Relaxed structures: AgAuSn

Films of AgAuSn with (100) faces were cut to different thicknesses. Each has the bulk's composition, and bare surfaces. The in-plane lattice was held at the bulk's, and all atoms relaxed.

The (100) surface of AgAuSn (I4mm), 3.7 Å film, relaxed in PBEsol (VASP):
6
Lattice="8.5635 0 0 0 3.6733 0 0 0 14.8371" pbc="T T F"
Ag 4.173 1.837 6.491
Sn 7.228 1.837 6.482
Au 1.444 1.837 6.967
Au 5.726 0 7.87
Ag 8.455 0 8.346
Sn 2.947 0 8.355

The (100) surface of AgAuSn (I4mm), 5.5 Å film, relaxed in PBEsol (VASP):
9
Lattice="8.5635 0 0 0 3.6733 0 0 0 16.6743" pbc="T T F"
Sn 7.142 1.837 6.541
Au 1.407 1.837 6.725
Ag 4.298 1.837 6.705
Sn 2.848 0 8.337
Au 5.762 0 8.337
Ag 8.515 0 8.337
Au 1.407 1.837 9.949
Ag 4.298 1.837 9.969
Sn 7.142 1.837 10.133

The (100) surface of AgAuSn (I4mm), 7.3 Å film, relaxed in PBEsol (VASP):
12
Lattice="8.5635 0 0 0 3.6733 0 0 0 18.5114" pbc="T T F"
Sn 7.166 1.837 6.493
Ag 4.248 1.837 6.603
Au 1.333 1.837 6.777
Sn 2.828 0 8.218
Au 5.809 0 8.153
Ag 0.025 0 8.579
Ag 4.306 1.837 9.932
Sn 7.11 1.837 10.293
Au 1.527 1.837 10.359
Au 5.615 0 11.735
Ag 8.53 0 11.909
Sn 2.884 0 12.018

The (100) surface of AgAuSn (I4mm), 9.2 Å film, relaxed in PBEsol (VASP):
15
Lattice="8.5635 0 0 0 3.6733 0 0 0 20.3486" pbc="T T F"
Ag 4.275 1.837 6.624
Sn 7.162 1.837 6.553
Au 1.376 1.837 6.79
Sn 2.857 0 8.261
Au 5.728 0 8.274
Ag 8.547 0 8.491
Au 1.487 1.837 10.174
Ag 4.328 1.837 10.174
Sn 7.082 1.837 10.174
Ag 8.547 0 11.858
Sn 2.857 0 12.088
Au 5.728 0 12.075
Au 1.376 1.837 13.558
Ag 4.275 1.837 13.725
Sn 7.162 1.837 13.796
